Relaxed structures: TiBiSe2

Films of TiBiSe2 with (11-20) faces were cut to different thicknesses. Each has the bulk's composition, and bare surfaces. Indices refer to the conventional cell of the ordered crystal (P-6m2). The in-plane lattice was held at the bulk's, and all atoms relaxed.

TiBiSe2 (P-6m2), spin-polarized, relaxed in PBEsol:
{"group": "P-6m2", "cell": {"a": 3.48, "c": 8.957}, "sites": [["Bi", "1e", "2/3", "1/3", 0], ["Se", "2i", "2/3", "1/3", 0.3256], ["Ti", "1b", 0, 0, 0.5]]}

The (11-20) surface of TiBiSe2 (P-6m2), 3.5 Å film, spin-polarized, relaxed in r2SCAN:
8
Lattice="9.0063 0 0 0 6.1565 0 0 0 14.74" pbc="T T F"
Se 2.822 2.95 6.341
Se 6.184 2.95 6.341
Bi 0 2.95 6.964
Ti 4.503 1.411 7.37
Ti 4.503 4.489 7.37
Bi 0 6.028 7.776
Se 2.822 6.028 8.399
Se 6.184 6.028 8.399

The (11-20) surface of TiBiSe2 (P-6m2), 3.5 Å film, spin-polarized, relaxed in PBEsol:
8
Lattice="8.9568 0 0 0 6.0276 0 0 0 14.74" pbc="T T F"
Se 2.801 2.888 6.354
Se 6.155 2.888 6.354
Bi 0 2.888 6.948
Ti 4.478 1.382 7.37
Ti 4.478 4.395 7.37
Bi 0 5.902 7.792
Se 2.801 5.902 8.386
Se 6.155 5.902 8.386

The (11-20) surface of TiBiSe2 (P-6m2), 5.2 Å film, spin-polarized, relaxed in r2SCAN:
12
Lattice="9.0063 0 0 0 6.1565 0 0 0 16.4801" pbc="T T F"
Se 2.886 3.118 6.356
Se 6.12 3.118 6.356
Bi 0 3.018 6.738
Ti 4.503 1.394 6.887
Ti 4.503 4.003 8.24
Bi 0 5.722 8.24
Se 2.908 6.037 8.24
Se 6.099 6.037 8.24
Ti 4.503 1.394 9.593
Bi 0 3.018 9.742
Se 2.886 3.118 10.124
Se 6.12 3.118 10.124

The (11-20) surface of TiBiSe2 (P-6m2), 5.2 Å film, spin-polarized, relaxed in PBEsol:
12
Lattice="8.9568 0 0 0 6.0276 0 0 0 16.4801" pbc="T T F"
Se 2.869 3.058 6.375
Se 6.088 3.058 6.375
Bi 0 2.935 6.751
Ti 4.478 1.339 6.875
Ti 4.478 3.915 8.24
Bi 0 5.66 8.24
Se 2.886 5.918 8.24
Se 6.071 5.918 8.24
Ti 4.478 1.339 9.605
Bi 0 2.935 9.729
Se 2.869 3.058 10.105
Se 6.088 3.058 10.105

The (11-20) surface of TiBiSe2 (P-6m2), 7.0 Å film, spin-polarized, relaxed in r2SCAN:
16
Lattice="9.0063 0 0 0 6.1565 0 0 0 18.2201" pbc="T T F"
Se 2.83 3.148 6.38
Se 6.176 3.148 6.38
Ti 4.503 1.445 6.833
Bi 0 2.833 7.018
Bi 0 5.987 8.109
Se 2.935 6.107 8.148
Se 6.071 6.107 8.148
Ti 4.503 4.057 8.238
Ti 4.503 0.979 9.982
Bi 0 2.909 10.111
Se 2.935 3.029 10.072
Se 6.071 3.029 10.072
Bi 0 5.912 11.202
Ti 4.503 4.523 11.387
Se 2.83 0.07 11.84
Se 6.176 0.07 11.84

The (11-20) surface of TiBiSe2 (P-6m2), 7.0 Å film, spin-polarized, relaxed in PBEsol:
16
Lattice="8.9568 0 0 0 6.0276 0 0 0 18.2201" pbc="T T F"
Se 2.818 3.103 6.428
Se 6.139 3.103 6.428
Ti 4.478 1.409 6.905
Bi 0 2.792 7.021
Bi 0 5.827 8.12
Se 2.901 5.972 8.152
Se 6.056 5.972 8.152
Ti 4.478 3.97 8.288
Ti 4.478 0.956 9.932
Bi 0 2.813 10.1
Se 2.901 2.959 10.068
Se 6.056 2.959 10.068
Bi 0 5.806 11.199
Ti 4.478 4.423 11.316
Se 2.818 0.089 11.792
Se 6.139 0.089 11.792
